Relaxed structures: LiAg2Sn

One point defect at a time was put into LiAg2Sn: Li-on-Ag antisite; Sn-on-Ag antisite; Sn vacancy. The perfect cell has 32 atoms. Its lattice was held, and the atoms relaxed.

A neutral Li-on-Ag antisite in LiAg2Sn (Fm-3m), 32-atom cell, relaxed in PBEsol (VASP):
{"group": "F-43m", "cell": {"a": 13.096}, "sites": [["Ag", "4a", 0, 0, 0], ["Ag", "4b", 0, 0, 0.5], ["Ag", "4c", 0.25, 0.25, 0.25], ["Ag", "24f", 0, 0, 0.2497], ["Ag", "24g", 0.002, 0.25, 0.75], ["Li", "4d", 0.25, 0.25, 0.75], ["Li", "16e", 0.1235, 0.1235, 0.6235], ["Li", "16e", 0.1247, 0.1247, 0.1247], ["Sn", "16e", 0.1253, 0.1253, 0.3747], ["Sn", "16e", 0.1254, 0.1254, 0.8746]]}

A neutral Sn-on-Ag antisite in LiAg2Sn (Fm-3m), 32-atom cell, relaxed in PBEsol (VASP):
32
Lattice="0 6.5479 6.5479 6.5479 0 6.5479 6.5479 6.5479 0" pbc="T T T"
Li 3.276 3.201 0.089
Ag 4.911 5.027 1.51
Ag 1.511 1.449 1.841
Sn 3.181 3.293 3.039
Sn 6.535 6.395 3.443
Ag 4.921 1.763 4.791
Ag 4.911 8.328 4.811
Ag 8.168 8.305 4.818
Ag 1.711 4.816 5.022
Sn 4.778 4.754 5.083
Ag 8.291 4.788 5.05
Li 6.588 6.687 6.474
Sn 9.828 6.699 6.476
Sn 3.181 6.799 6.545
Sn 6.549 9.775 6.611
Sn 6.638 3.117 6.721
Li 9.727 9.634 6.751
Ag 4.921 5.047 8.075
Ag 8.14 5.094 8.059
Ag 8.168 11.568 8.081
Ag 11.499 8.047 8.339
Ag 5.011 8.09 8.296
Ag 8.104 8.075 8.31
Li 6.588 9.912 9.698
Sn 9.828 9.91 9.686
Li 6.523 3.401 9.792
Li 9.761 6.541 9.845
Li 9.843 13.034 9.9
Sn 6.531 6.419 9.966
Ag 8.14 8.327 11.292
Ag 11.362 11.353 11.58
Li 6.523 6.594 12.985

A neutral Sn vacancy in LiAg2Sn (Fm-3m), 32-atom cell, relaxed in PBEsol (VASP):
{"group": "Fm-3m", "cell": {"a": 13.096}, "sites": [["Ag", "32f", 0.1137, 0.1137, 0.3863], ["Ag", "32f", 0.1248, 0.1248, 0.1248], ["Li", "8c", 0.25, 0.25, 0.25], ["Li", "24e", 0, 0, 0.2458], ["Sn", "4a", 0, 0, 0], ["Sn", "24d", 0, 0.25, 0.25]]}
